Relaxed structures: Ti2O3

In Ti2O3, one Ti atom in 16 was replaced by Y or Ir. All runs used one cell of 40 atoms, in which the atoms and the lattice relaxed.

Ti2O3 (R-3c), relaxed in r2SCAN+D3(BJ)-ATM:
{"group": "R-3c", "cell": {"a": 5.083, "c": 13.733}, "sites": [["O", "18e", 0, 0.315, 0.25], ["Ti", "12c", 0, 0, 0.1559]]}

Y substituting for Ti in Ti2O3 (R-3c), 1 in 16, relaxed in r2SCAN:
{"group": "R3", "cell": {"a": 10.275, "c": 13.841}, "sites": [["O", "9b", 0.0042, 0.6578, 0.251], ["O", "9b", 0.0091, 0.8461, 0.753], ["O", "9b", 0.0105, 0.1997, 0.581], ["O", "9b", 0.0106, 0.334, 0.0828], ["O", "9b", 0.0111, 0.8368, 0.0831], ["O", "9b", 0.1565, 0.0023, 0.2507], ["O", "9b", 0.1677, 0.6765, 0.086], ["O", "9b", 0.1685, 0.495, 0.5837], ["Ti", "3a", 0, 0, 0.1581], ["Ti", "3a", 0, 0, 0.3457], ["Ti", "3a", 0, 0, 0.8483], ["Ti", "9b", 0.0054, 0.5018, 0.8434], ["Ti", "9b", 0.1651, 0.8309, 0.9892], ["Ti", "9b", 0.1685, 0.8274, 0.4877], ["Ti", "9b", 0.1697, 0.3436, 0.6788], ["Y", "3a", 0, 0, 0.6368]]}

Y substituting for Ti in Ti2O3 (R-3c), 1 in 16, relaxed in PBEsol:
{"group": "R3", "cell": {"a": 10.171, "c": 13.925}, "sites": [["O", "9b", 0.0047, 0.6563, 0.2515], ["O", "9b", 0.0104, 0.8463, 0.7534], ["O", "9b", 0.0112, 0.2005, 0.5814], ["O", "9b", 0.0126, 0.3352, 0.0828], ["O", "9b", 0.0131, 0.8374, 0.0828], ["O", "9b", 0.1554, 0.0023, 0.2507], ["O", "9b", 0.1672, 0.6776, 0.0854], ["O", "9b", 0.1677, 0.4933, 0.5827], ["Ti", "3a", 0, 0, 0.157], ["Ti", "3a", 0, 0, 0.347], ["Ti", "3a", 0, 0, 0.8479], ["Ti", "9b", 0.0055, 0.5025, 0.8449], ["Ti", "9b", 0.1652, 0.8312, 0.9879], ["Ti", "9b", 0.1678, 0.8278, 0.4864], ["Ti", "9b", 0.1699, 0.3449, 0.6799], ["Y", "3a", 0, 0, 0.6386]]}

Y substituting for Ti in Ti2O3 (R-3c), 1 in 16, relaxed in r2SCAN+D3(BJ)-ATM:
{"group": "R3", "cell": {"a": 10.259, "c": 13.793}, "sites": [["O", "9b", 0.0041, 0.658, 0.251], ["O", "9b", 0.0091, 0.8461, 0.7528], ["O", "9b", 0.0101, 0.1997, 0.5812], ["O", "9b", 0.0105, 0.334, 0.0829], ["O", "9b", 0.011, 0.8369, 0.0831], ["O", "9b", 0.1565, 0.0024, 0.2507], ["O", "9b", 0.1677, 0.6763, 0.0861], ["O", "9b", 0.1684, 0.4952, 0.5837], ["Ti", "3a", 0, 0, 0.1581], ["Ti", "3a", 0, 0, 0.3458], ["Ti", "3a", 0, 0, 0.848], ["Ti", "9b", 0.0056, 0.5019, 0.8435], ["Ti", "9b", 0.165, 0.8309, 0.9892], ["Ti", "9b", 0.1687, 0.8274, 0.4877], ["Ti", "9b", 0.1697, 0.3434, 0.6788], ["Y", "3a", 0, 0, 0.6363]]}

Y substituting for Ti in Ti2O3 (R-3c), 1 in 16, relaxed in HSE06:
{"group": "R3", "cell": {"a": 10.409, "c": 13.48}, "sites": [["O", "9b", 0.0014, 0.3442, 0.7487], ["O", "9b", 0.0038, 0.659, 0.2512], ["O", "9b", 0.0072, 0.8475, 0.7533], ["O", "9b", 0.0099, 0.8354, 0.0834], ["O", "9b", 0.0101, 0.1984, 0.5801], ["O", "9b", 0.1566, 0.0022, 0.2505], ["O", "9b", 0.1683, 0.6765, 0.0866], ["O", "9b", 0.1691, 0.0063, 0.9184], ["Ti", "3a", 0, 0, 0.1613], ["Ti", "3a", 0, 0, 0.3412], ["Ti", "3a", 0, 0, 0.8473], ["Ti", "9b", 0.0047, 0.5006, 0.8392], ["Ti", "9b", 0.1657, 0.8306, 0.9934], ["Ti", "9b", 0.1693, 0.8263, 0.4924], ["Ti", "9b", 0.1694, 0.3411, 0.6749], ["Y", "3a", 0, 0, 0.6339]]}

Ir substituting for Ti in Ti2O3 (R-3c), 1 in 16, relaxed in r2SCAN:
{"group": "R3", "cell": {"a": 10.142, "c": 13.965}, "sites": [["Ir", "3a", 0, 0, 0.6612], ["O", "9b", 0, 0.3448, 0.7481], ["O", "9b", 0.0004, 0.8383, 0.7544], ["O", "9b", 0.0031, 0.6576, 0.2499], ["O", "9b", 0.0033, 0.1755, 0.5822], ["O", "9b", 0.0068, 0.8316, 0.0817], ["O", "9b", 0.1568, 0.0014, 0.2488], ["O", "9b", 0.1664, 0.676, 0.0832], ["O", "9b", 0.1671, 0.4898, 0.5833], ["Ti", "3a", 0, 0, 0.154], ["Ti", "3a", 0, 0, 0.3436], ["Ti", "3a", 0, 0, 0.8496], ["Ti", "9b", 0.0001, 0.5028, 0.6546], ["Ti", "9b", 0.0019, 0.5001, 0.3446], ["Ti", "9b", 0.0021, 0.4996, 0.8437], ["Ti", "9b", 0.0043, 0.4993, 0.156]]}

Ir substituting for Ti in Ti2O3 (R-3c), 1 in 16, relaxed in PBEsol:
{"group": "R3", "cell": {"a": 10.034, "c": 14.063}, "sites": [["Ir", "3a", 0, 0, 0.6629], ["O", "9b", 0.0019, 0.1737, 0.582], ["O", "9b", 0.0052, 0.6567, 0.2504], ["O", "9b", 0.0064, 0.8303, 0.0815], ["O", "9b", 0.0131, 0.334, 0.0806], ["O", "9b", 0.1564, 0.0026, 0.248], ["O", "9b", 0.1629, 0.162, 0.7565], ["O", "9b", 0.1661, 0.6768, 0.0824], ["O", "9b", 0.1668, 0.4874, 0.5838], ["Ti", "3a", 0, 0, 0.1525], ["Ti", "3a", 0, 0, 0.3434], ["Ti", "3a", 0, 0, 0.8511], ["Ti", "9b", 0.0008, 0.5041, 0.6532], ["Ti", "9b", 0.0027, 0.4997, 0.8436], ["Ti", "9b", 0.0055, 0.5018, 0.3456], ["Ti", "9b", 0.0066, 0.4994, 0.1558]]}

Ir substituting for Ti in Ti2O3 (R-3c), 1 in 16, relaxed in r2SCAN+D3(BJ)-ATM:
{"group": "R3", "cell": {"a": 10.124, "c": 13.92}, "sites": [["Ir", "3a", 0, 0, 0.6612], ["O", "9b", 0.0005, 0.8382, 0.7545], ["O", "9b", 0.0031, 0.1752, 0.5822], ["O", "9b", 0.0033, 0.6579, 0.25], ["O", "9b", 0.0067, 0.8317, 0.0817], ["O", "9b", 0.0112, 0.3335, 0.0814], ["O", "9b", 0.1569, 0.0015, 0.2488], ["O", "9b", 0.1664, 0.676, 0.0832], ["O", "9b", 0.167, 0.4898, 0.5833], ["Ti", "3a", 0, 0, 0.154], ["Ti", "3a", 0, 0, 0.3436], ["Ti", "3a", 0, 0, 0.8497], ["Ti", "9b", 0.0001, 0.5027, 0.6546], ["Ti", "9b", 0.0021, 0.5001, 0.3445], ["Ti", "9b", 0.0022, 0.4996, 0.8436], ["Ti", "9b", 0.0043, 0.4994, 0.1561]]}

Ir substituting for Ti in Ti2O3 (R-3c), 1 in 16, relaxed in HSE06:
{"group": "R3", "cell": {"a": 10.297, "c": 13.512}, "sites": [["Ir", "3a", 0, 0, 0.6575], ["O", "9b", 0.0004, 0.657, 0.2497], ["O", "9b", 0.0009, 0.3436, 0.7495], ["O", "9b", 0.0024, 0.8443, 0.7516], ["O", "9b", 0.0053, 0.177, 0.5813], ["O", "9b", 0.0068, 0.8323, 0.0827], ["O", "9b", 0.1576, 0.0001, 0.2501], ["O", "9b", 0.1658, 0.6743, 0.0837], ["O", "9b", 0.1691, 0.4947, 0.5841], ["Ti", "3a", 0, 0, 0.16], ["Ti", "3a", 0, 0, 0.3403], ["Ti", "3a", 0, 0, 0.848], ["Ti", "9b", 0.0003, 0.4985, 0.3395], ["Ti", "9b", 0.0017, 0.502, 0.84], ["Ti", "9b", 0.1654, 0.831, 0.9936], ["Ti", "9b", 0.1661, 0.3341, 0.4922]]}
